Pd8As2P (C2/m)

The starting structure is a calculated one from the Alexandria database (agm003532253).

The geometry is from r2SCAN (our DFT code, 500 eV cutoff) under symmetry constraints. Single-point runs followed with the hybrid HSE06 (our DFT code). Values from PBEsol (our DFT code) and the machine-learned potential PET-MAD-S 1.6 follow a separate relaxation.

Computing times, on virtual CPUs of a shared AMD EPYC server
Method | k-points | One run
r2SCAN (our DFT code) | 8×6×8 | 98 s on 2 CPUs
r2SCAN (VASP) | 8×6×8 | not given
PBEsol (our DFT code) | 8×6×8 | 2.2 min on 1 CPU
SCAN+rVV10 (VASP) | 8×6×8 | not given
r2SCAN (our DFT code, second run) | 8×6×8 | 66 s on 2 CPUs
HSE06 (our DFT code) | 8×6×8 | 61 s on 16 CPUs
PET-MAD-S 1.6 | n/a | under 1 s on 1 CPU
One run is the wall time to compute the 11-atom cell from scratch, at fixed geometry with those k-points, plus any analysis of its bands, orbitals and charges, which differs between methods.

The formation energy's elemental references include orthorhombic P. HSE06 tends to make a metal's bands too wide and its moments too large, so a GGA is often nearer to measurement. The density of states is a broadened average over interpolated bands, and can be 20% or more from the value at the Fermi level itself.

The crystal is monoclinic (C2/m). Its primitive cell in POSCAR format:
Pd8As2P
1.0
0 4.0947 0
-2.0846 0 5.5178
7.351 -2.0474 0.0295
P As Pd
1 2 8
Direct
0 0 0
0.3246 0.3127 0.6492
0.6754 0.6873 0.3508
0.0863 0.4271 0.1726
0.9137 0.5729 0.8274
0.1673 0.9641 0.3346
0.8327 0.0359 0.6654
0.2973 0.6905 0.5946
0.7027 0.3095 0.4054
0.4668 0.1869 0.9336
0.5332 0.8131 0.0664

Property | r2SCAN | HSE06 | PBEsol | PET-MAD-S 1.6
Formation energy (eV/atom) | −0.405 | n/a | −0.416 | −0.394
Volume per atom (Å³) | 15.12 | n/a | 14.69 | 15.12
Bulk modulus (GPa) | n/a | n/a | 173 | 144
Density of states within 0.4 eV of E_F (states/eV per atom) | 0.33 | 0.25 | 0.36 | n/a
Shear modulus (GPa) | n/a | n/a | 27 | 22
Debye temperature from elasticity (K) | n/a | n/a | 222 | 198

It has no band gap in r2SCAN. It has none in HSE06 either.

At 0 K, PBEsol finds no imaginary vibration at the zone centre, though PET-MAD-S 1.6 finds a vibration that is very soft or unstable.